Tetragonal Ta4Nb2Mo5W from first principles

This crystal was derived from Ta2NbMo3 (P4/mmm) by replacing 16.7% of the Mo by W in an ordered pattern.

How was it computed?
The geometry is from r2SCAN (500 eV cutoff) under symmetry constraints. Values from PBEsol and the machine-learned potential PET-OMat-S follow a separate relaxation.

Computing times, on virtual CPUs of a shared AMD EPYC server
Method | k-points | One run
r2SCAN | 8×8×8 | 1.9 min on 1 CPU
PBEsol | 8×8×8 | 72 s on 1 CPU
r2SCAN+SOC | 8×8×8 | 3.4 min on 4 CPUs
PET-OMat-S | n/a | under 1 s on 1 CPU
One run is the wall time to compute the 12-atom cell from scratch, at fixed geometry with those k-points, plus any analysis of its bands, orbitals and charges, which differs between methods.

The density of states is a broadened average over interpolated bands, and can be 20% or more from the value at the Fermi level itself.

Where are the atoms?
The crystal is tetragonal (I4/mmm). Its primitive cell in extended XYZ format, in Å:
12
Lattice="-3.2202 3.2202 0 -3.2202 -3.2202 0 3.2202 0 9.6435" pbc="T T T"
Nb 0 0 0
Nb -3.22 0 0
W -1.61 -1.61 4.822
Mo -1.61 1.61 4.822
Mo -1.61 -1.61 1.611
Mo -1.61 1.61 1.598
Mo -1.61 -1.61 8.033
Mo -1.61 1.61 8.046
Ta 0 0 3.211
Ta -3.22 0 3.211
Ta 0 0 6.432
Ta -3.22 0 6.432

What is known of its stability?
At 0 K, r2SCAN finds no imaginary vibration at the zone centre.

What does the calculation predict?
Property | r2SCAN | PBEsol | PET-OMat-S
Formation energy (eV/atom) | −0.160 | −0.156 | −0.136
Volume per atom (Å³) | 16.67 | 16.34 | 16.91
Bulk modulus (GPa) | n/a | 245 | 221
Density of states within 0.4 eV of E_F (states/eV per atom) | 0.72 | 0.70 | n/a
Shear modulus (GPa) | n/a | 86 | 59
Debye temperature from elasticity (K) | n/a | 335 | 281

It has no band gap in r2SCAN, and the states at the Fermi level are mainly Mo d and Ta d.